Crystal record: Nb2MoReSe8 (P3m1)

Nb2MoReSe8 was modelled from Nb2MoReS8 (P3m1; itself made from MoS2 by substitution) by replacing S by Se.

How was it computed?
Our DFT code relaxed the cell in r2SCAN+rVV10, with our DFT code's soft PAW datasets, plane waves to 500 eV, Gaussian smearing of 0.1 eV. That geometry also served for the hybrid HSE06 (our DFT code). A copy was also relaxed with rVV10 (our DFT code).

Computing times, on virtual CPUs of a shared AMD EPYC server
Method | k-points | One run
r2SCAN+rVV10 (our DFT code) | 10×10×1 | 63 s on 1 CPU
rVV10 (our DFT code) | 10×10×1 | 36 s on 1 CPU
r2SCAN (our DFT code) | 10×10×1 | 54 s on 1 CPU
MS0 (VASP) | 10×10×1 | not given
HSE06 (our DFT code) | 10×10×1 | 80 s on 6 CPUs
One run is the wall time to compute the 12-atom cell from scratch, at fixed geometry with those k-points, plus any analysis of its bands, orbitals and charges, which differs between methods.

A machine-learned potential finds that this structure, once disturbed, distorts and gains at least 19 meV per atom. HSE06 tends to make a metal's bands too wide and its moments too large, so a GGA is often nearer to measurement. The density of states is a broadened average over interpolated bands, and can be 20% or more from the value at the Fermi level itself.

Where are the atoms?
data_Nb2MoReSe8
_symmetry_space_group_name_H-M 'P3m1'
_symmetry_Int_Tables_number 156
_cell_length_a 3.408
_cell_length_b 3.408
_cell_length_c 25.591
_cell_angle_alpha 90
_cell_angle_beta 90
_cell_angle_gamma 120
loop_
_atom_site_label
_atom_site_fract_x
_atom_site_fract_y
_atom_site_fract_z
Se1 0.3333 0.6667 0.3091
Se2 0 0 0.1849
Se3 0.3333 0.6667 0.436
Se4 0 0 0.0634
Se5 0.3333 0.6667 0.8132
Se6 0 0 0.6902
Se7 0.3333 0.6667 0.9445
Se8 0 0 0.5588
Nb1 0.3333 0.6667 0.6246
Nb2 0 0 0.8786
Mo1 0 0 0.3724
Re1 0.3333 0.6667 0.1244

What does the calculation predict?
Formation energy (eV/atom): r2SCAN+rVV10 gives −0.718, rVV10 gives −0.554
Volume per atom (Å³): r2SCAN+rVV10 gives 21.45, rVV10 gives 22.15
Density of states within 0.4 eV of E_F (states/eV per atom): r2SCAN+rVV10 gives 0.51, HSE06 gives 0.42, rVV10 gives 0.57

It has no band gap in r2SCAN+rVV10, and the states at the Fermi level are mainly Nb d, Re d and Se p. It has none in HSE06 either.